Orthorhombic Ta2WRu3 from first principles

This crystal was derived from Ta2WMo3 (Amm2; itself made from Ta by substitution) by replacing Mo by Ru.

Our DFT code relaxed the cell in r2SCAN, with our DFT code's soft PAW datasets, plane waves to 500 eV, Gaussian smearing of 0.1 eV. A copy was also relaxed with PBEsol (our DFT code).

Computing times, on virtual CPUs of a shared AMD EPYC server
Method | k-points | One run
r2SCAN (our DFT code) | 12×9×9 | 92 s on 1 CPU
PBEsol (our DFT code) | 12×9×9 | 72 s on 1 CPU
LAK (VASP) | 12×9×9 | not given
HSE06 (our DFT code) | 10×7×7 | 71 s on 6 CPUs
One run is the wall time to compute the 6-atom cell from scratch, at fixed geometry with those k-points, plus any analysis of its bands, orbitals and charges, which differs between methods.

The cell's proportions changed by 44% as it relaxed. The plasma energy is the unscreened one, from the bands' slopes on the Fermi surface, which was sampled on a fine grid of its own, and not on the k-mesh. It is not the plasmon's energy, which is shifted by transitions between bands. Among metals that have been measured, Drude fits to optical data mostly come within 10% of such values for simple and noble metals. They are up to about 40% lower for transition metals and their compounds, and lower still for strongly correlated ones. The mean over directions is a root mean square. Spin-orbit coupling can matter with Ta and W: in tests on metals with 5d elements, it lowered the plasma energy by 5% typically and 17% at most. The product ρλ of resistivity and mean free path follows from the Fermi surface alone, which was sampled on a fine grid of its own, and not on the k-mesh. It assumes one mean free path λ for all electrons, and gives neither ρ nor λ by itself. The smaller it is, the less resistivity a thin film's or wire's surfaces add. As a guide to real films it is rough: among metals that have been measured, fits to resistivity against thickness match it for some, and are larger for most, at times tenfold. The mean over directions is a harmonic one. Spin-orbit coupling can matter with Ta and W: in tests on W and Pt, it raised ρλ by 10 to 25%.

The crystal is orthorhombic (Amm2). Its primitive cell in JSON:
{"lattice_angstrom": [[3.9667, 0.0, 0.0], [0.0, 1.9643, 5.9621], [0.0, -1.9643, 5.9621]], "species": ["Ru", "Ru", "Ru", "Ta", "Ta", "W"], "fractional": [[0.5, 0.8436, 0.8436], [0.5, 0.4924, 0.4924], [0.0, 0.3419, 0.3419], [0.0, 0.6729, 0.6729], [0.5, 0.168, 0.168], [0.0, 0.9812, 0.9812]]}

Method | Formation energy (eV/atom) | Volume per atom (Å³) | Drude plasma energy (mean over directions), in eV | Resistivity times mean free path, ρλ (mean over directions), in 10⁻¹⁶ Ω m²
r2SCAN | −0.087 | 15.49 | 5.96 | 7.91
PBEsol | −0.074 | 15.25 | 5.99 | 7.51

It has no band gap in r2SCAN, and the states at the Fermi level are mainly Ru d and Ta d. It has none in HSE06 either.

At 0 K, the machine-learned potential PET-MAD-S 1.6 finds a vibration that is very soft or unstable.